Mg5ZnSSe5 (Pm)

Mg5ZnSSe5 was derived from Cd5ZnSSe5 (Pm; itself made from CdSe by substitution) by replacing Cd by Mg.

PBE: plane-wave DFT (VASP), gave the structure
PET-OMat-S: machine-learned potential, relaxed for itself

Computing times, on virtual CPUs of a shared server
Method | k-points | One run
PBE (VASP) | 3×6×3 | 2.9 min on 1 CPU
PET-OMat-S | n/a | under 1 s on 1 CPU
One run is the wall time to compute the 12-atom cell from scratch, at fixed geometry with those k-points, plus any analysis of its bands, orbitals and charges, which differs between methods.

The formation energy's elemental references include the S8 molecule.

The crystal is monoclinic, Pm (No. 6), with a = 7.227 Å, b = 4.163 Å, c = 10.235 Å, β = 90.1°. Its sites are S 1a (0.325, 0, 0.4102); Zn 1b (0.174, 1/2, 0.3389); Se 1b (0.171, 1/2, 0.0958), 1a (0.664, 0, 0.0836), 1b (0.842, 1/2, 0.4151), 1a (0.004, 0, 0.7550), 1b (0.497, 1/2, 0.7423); Mg 1a (0.003, 0, 0.0081), 1b (0.498, 1/2, 0.9956), 1a (0.656, 0, 0.3358), 1b (0.836, 1/2, 0.6673), 1a (0.329, 0, 0.6522). Zn has 2 S at 2.46 and 2 Se at 2.49 to 2.52 Å.

Band gap (eV): PBE gives 2.18
Formation energy (eV/atom): PBE gives −1.167, PET-OMat-S gives −1.167
Volume per atom (Å³): PBE gives 25.66, PET-OMat-S gives 25.73
Bulk modulus (GPa): PET-OMat-S gives 47
Harmonic-mean electron mass (m_e): PBE gives 0.199
Harmonic-mean hole mass (m_e): PBE gives 0.50

In PBE the gap is direct; the valence edge is mainly Se p.

At 0 K, PET-OMat-S finds no imaginary vibration in a supercell of 24 atoms.